Cs2CuScI6 (Fm-3m)

This crystal was modelled from Cs2CuAlBr6 (Fm-3m; itself made from Cs2AgInBr6 by substitution) by replacing Br by I, then replacing Al by Sc.

PBE: plane-wave DFT, gave the structure
PET-MAD-S 1.6: machine-learned potential, relaxed for itself

Computing times, on virtual CPUs of a shared Intel Xeon (Granite Rapids) server
Method | k-points | One run
PBE | 5×5×5 | 81 s on 1 CPU
PET-MAD-S 1.6 | n/a | under 1 s on 1 CPU
One run is the wall time to compute the 10-atom cell from scratch, at fixed geometry with those k-points, plus any analysis of its bands, orbitals and charges, which differs between methods.

A machine-learned potential finds that this structure, once disturbed, distorts and gains at least 49 meV per atom. Spin-orbit coupling is left out of the properties listed below, though the crystal holds I. The formation energy's elemental references include the I2 molecule.

{"space_group": "Fm-3m (No. 225)", "abc_angstrom": [11.683, 11.683, 11.683], "angles": [90, 90, 90], "sites": [["Sc", "4a", 0, 0, 0], ["Cu", "4b", 0, 0, 0.5], ["I", "24e", 0, 0, 0.2502], ["Cs", "8c", 0.25, 0.25, 0.25]]}

Sc has 6 I at 2.92 Å; Cu has 6 I at 2.92 Å.

Property | PBE | PET-MAD-S 1.6
Band gap (eV) | 1.47 | n/a
Formation energy (eV/atom) | −1.225 | −1.443
Volume per atom (Å³) | 39.87 | 38.92
Harmonic-mean electron mass (m_e) | 0.498 | n/a
Harmonic-mean hole mass (m_e) | 0.71 | n/a
Highest TO phonon at Γ (cm⁻¹) | 175 | 186

In PBE the gap is indirect; the valence edge is mainly Cu d and I p; the conduction edge is mainly Sc d and Cu s.

At 0 K, PBE finds it unstable against strain.